Relaxed structures: Sr2Si

In Sr2Si, every Sr atom was replaced by Ca or Ba. Each began in the structure of Sr2Si, and the atoms and the lattice relaxed within its symmetry.

Sr2Si (Pnma), relaxed in PBEsol (Quantum ESPRESSO):
{"group": "Pnma", "cell": {"a": 7.962, "b": 5.087, "c": 9.475}, "sites": [["Si", "4c", 0.2478, 0.75, 0.3975], ["Sr", "4c", 0.0189, 0.25, 0.1761], ["Sr", "4c", 0.1528, 0.25, 0.5778]]}

Sr2Si (Pnma), relaxed in LDA (VASP):
{"group": "Pnma", "cell": {"a": 7.835, "b": 5.038, "c": 9.377}, "sites": [["Si", "4c", 0.2485, 0.75, 0.3976], ["Sr", "4c", 0.019, 0.25, 0.1778], ["Sr", "4c", 0.1541, 0.25, 0.578]]}

Ca2Si (Pnma), relaxed in PBEsol (Quantum ESPRESSO):
{"group": "Pnma", "cell": {"a": 7.457, "b": 4.786, "c": 8.931}, "sites": [["Ca", "4c", 0.0194, 0.25, 0.181], ["Ca", "4c", 0.1572, 0.25, 0.5744], ["Si", "4c", 0.2481, 0.75, 0.3956]]}

Ca2Si (Pnma), relaxed in LDA (VASP):
{"group": "Pnma", "cell": {"a": 7.254, "b": 4.765, "c": 8.826}, "sites": [["Ca", "4c", 0.0182, 0.25, 0.186], ["Ca", "4c", 0.1627, 0.25, 0.5753], ["Si", "4c", 0.2497, 0.25, 0.8975]]}

Ba2Si (Pnma), relaxed in PBEsol (Quantum ESPRESSO):
{"group": "Pnma", "cell": {"a": 8.294, "b": 5.278, "c": 9.972}, "sites": [["Ba", "4c", 0.0235, 0.25, 0.1724], ["Ba", "4c", 0.1457, 0.25, 0.5821], ["Si", "4c", 0.249, 0.25, 0.8961]]}

Ba2Si (Pnma), relaxed in LDA (VASP):
{"group": "Pnma", "cell": {"a": 8.159, "b": 5.189, "c": 9.87}, "sites": [["Ba", "4c", 0.0255, 0.25, 0.1733], ["Ba", "4c", 0.1453, 0.25, 0.5821], ["Si", "4c", 0.2482, 0.25, 0.8947]]}

Ba2Si (Pnma), held on the lattice of Sr2Si, relaxed in PBEsol (Quantum ESPRESSO):
{"group": "Pnma", "cell": {"a": 7.962, "b": 5.087, "c": 9.475}, "sites": [["Ba", "4c", 0.0266, 0.25, 0.1795], ["Ba", "4c", 0.1483, 0.25, 0.5801], ["Si", "4c", 0.2477, 0.25, 0.8949]]}

Ba2Si (Pnma), held on the lattice of Sr2Si, relaxed in LDA (VASP):
{"group": "Pnma", "cell": {"a": 7.837, "b": 5.037, "c": 9.376}, "sites": [["Ba", "4c", 0.0273, 0.25, 0.181], ["Ba", "4c", 0.1485, 0.25, 0.5805], ["Si", "4c", 0.2462, 0.25, 0.8951]]}
